Relaxed structures: KLiTa2O6

Hydrostatic pressure was applied to KLiTa2O6. The atoms and the lattice relaxed at each pressure.

KLiTa2O6 (R3), relaxed in PBE (Quantum ESPRESSO):
{"group": "R3", "cell": {"a": 5.619, "c": 14.057}, "sites": [["K", "3a", 0, 0, 0.2446], ["Li", "3a", 0, 0, 0.8029], ["O", "9b", 0.1644, 0.8298, 0.0694], ["O", "9b", 0.1703, 0.3433, 0.5644], ["Ta", "3a", 0, 0, 0.4954], ["Ta", "3a", 0, 0, 0.9995]]}

KLiTa2O6 (R3), at 1.5 GPa, relaxed in PBE (Quantum ESPRESSO) (doubtful):
{"group": "R3", "cell": {"a": 5.601, "c": 14.0}, "sites": [["K", "3a", 0, 0, 0.7555], ["Li", "3a", 0, 0, 0.1981], ["O", "9b", 0.0017, 0.5116, 0.2638], ["O", "9b", 0.0104, 0.5002, 0.7687], ["Ta", "3a", 0, 0, 0.0008], ["Ta", "3a", 0, 0, 0.5047]]}

KLiTa2O6 (R3), at 3 GPa, relaxed in PBE (Quantum ESPRESSO) (doubtful):
{"group": "R3", "cell": {"a": 5.53, "c": 13.914}, "sites": [["K", "3a", 0, 0, 0.2448], ["Li", "3a", 0, 0, 0.7956], ["O", "9b", 0.1045, 0.7703, 0.0704], ["O", "9b", 0.1447, 0.3434, 0.5661], ["Ta", "3a", 0, 0, 0.4947], ["Ta", "3a", 0, 0, 0.999]]}

KLiTa2O6 (R3), at 6 GPa, relaxed in PBE (Quantum ESPRESSO) (doubtful):
{"group": "R3", "cell": {"a": 5.463, "c": 13.81}, "sites": [["K", "3a", 0, 0, 0.2449], ["Li", "3a", 0, 0, 0.7898], ["O", "9b", 0.084, 0.7501, 0.0712], ["O", "9b", 0.1379, 0.343, 0.5675], ["Ta", "3a", 0, 0, 0.4941], ["Ta", "3a", 0, 0, 0.9987]]}
